Crystal record: CoIrNi2Si4 (Pmm2)

This crystal was derived from CoPtNi2Si4 (Pmm2; itself made from NiSi by substitution) by replacing Pt by Ir.

The geometry is from PBEsol (VASP, 500 eV cutoff) under symmetry constraints. Single-point runs followed with r2SCAN (VASP). Values from the machine-learned potential PET-OMat-S follow a separate relaxation.

Computing times, on virtual CPUs of a shared AMD EPYC server
Method | k-points | One run
PBEsol (VASP) | 12×12×4 | 2.8 min on 6 CPUs
r2SCAN (VASP) | 12×12×4 | 7.9 min on 8 CPUs
OFR2 (VASP) | 12×12×4 | 4.6 min on 8 CPUs
PET-OMat-S | n/a | under 1 s on 1 CPU
One run is the wall time to compute the 8-atom cell from scratch, at fixed geometry with those k-points, plus any analysis of its bands, orbitals and charges, which differs between methods.

The density of states is a broadened average over interpolated bands, and can be 20% or more from the value at the Fermi level itself. The spins were started parallel, and another order may lie lower.

Formation energy (eV/atom): PBEsol gives −0.570, PET-OMat-S gives −0.470
Spin moment per atom (μB): PBEsol gives 0.03, r2SCAN gives 0.05
Volume per atom (Å³): PBEsol gives 11.78, PET-OMat-S gives 12.12
Bulk modulus (GPa): PET-OMat-S gives 194
Density of states at E_F (states/eV per atom): PBEsol gives 0.33, r2SCAN gives 0.25

It has no band gap in PBEsol, and the states at the Fermi level are mainly Co d and Ni d.

At 0 K, PET-OMat-S finds no imaginary vibration in a supercell of 32 atoms.

Orthorhombic, Pmm2 (No. 25), with a = 2.884 Å, b = 3.391 Å, c = 9.637 Å
Si 1a (0, 0, 0.068), 1d (1/2, 1/2, 0.429), 1a (0, 0, 0.584), 1d (1/2, 1/2, 0.908)
Co 1d (1/2, 1/2, 0.669)
Ni 1a (0, 0, 0.344), 1a (0, 0, 0.828)
Ir 1d (1/2, 1/2, 0.169)